Computed properties of Hf3Ta2Nb2N7 (R3m)

Hf3Ta2Nb2N7 was derived from Ti3Ta2Nb2N7 (R3m; itself made from NbN by substitution) by replacing Ti by Hf.

The geometry is from PBE (VASP, 520 eV cutoff) under symmetry constraints. Values from the machine-learned potential PET-OMAD-S follow a separate relaxation.

Computing times, on virtual CPUs of a shared server
Method | k-points | One run
PBE (VASP) | 11×11×11 | 5.2 min on 12 CPUs
PET-OMAD-S | n/a | under 1 s on 1 CPU
One run is the wall time to compute the 14-atom cell from scratch, at fixed geometry with those k-points, plus any analysis of its bands, orbitals and charges, which differs between methods.

A machine-learned potential finds that this structure, once disturbed, distorts and gains at least 29 meV per atom. The density of states is a broadened average over interpolated bands, and can be 20% or more from the value at the Fermi level itself.

The crystal is trigonal (R3m). Its primitive cell in POSCAR format:
Hf3Ta2Nb2N7
1.0
-1.5829 2.7417 0
1.5829 2.7417 0
-1.5829 -0.9139 -18.0066
N Hf Nb Ta
7 3 2 2
Direct
0.0004 0.9993 0.9989
0.2859 0.4282 0.1423
0.5703 0.8594 0.2892
0.8566 0.2867 0.4301
0.1411 0.7178 0.5766
0.4295 0.141 0.7115
0.716 0.568 0.852
0.6422 0.7155 0.0733
0.2137 0.5726 0.3589
0.3584 0.2833 0.9249
0.9283 0.1434 0.2151
0.4992 0.0015 0.5023
0.7858 0.4285 0.6427
0.0726 0.8548 0.7822

Method | Formation energy (eV/atom) | Volume per atom (Å³) | Bulk modulus (GPa) | Density of states within 0.4 eV of E_F (states/eV per atom)
PBE | −1.291 | 11.16 | n/a | 0.38
PET-OMAD-S | −1.482 | 10.84 | 276 | n/a

It has no band gap in PBE, and the states at the Fermi level are mainly Nb d, Ta d and Hf d.

At 0 K, PET-OMAD-S finds it unstable, with imaginary vibration in a supercell of 56 atoms (down to 248i cm⁻¹).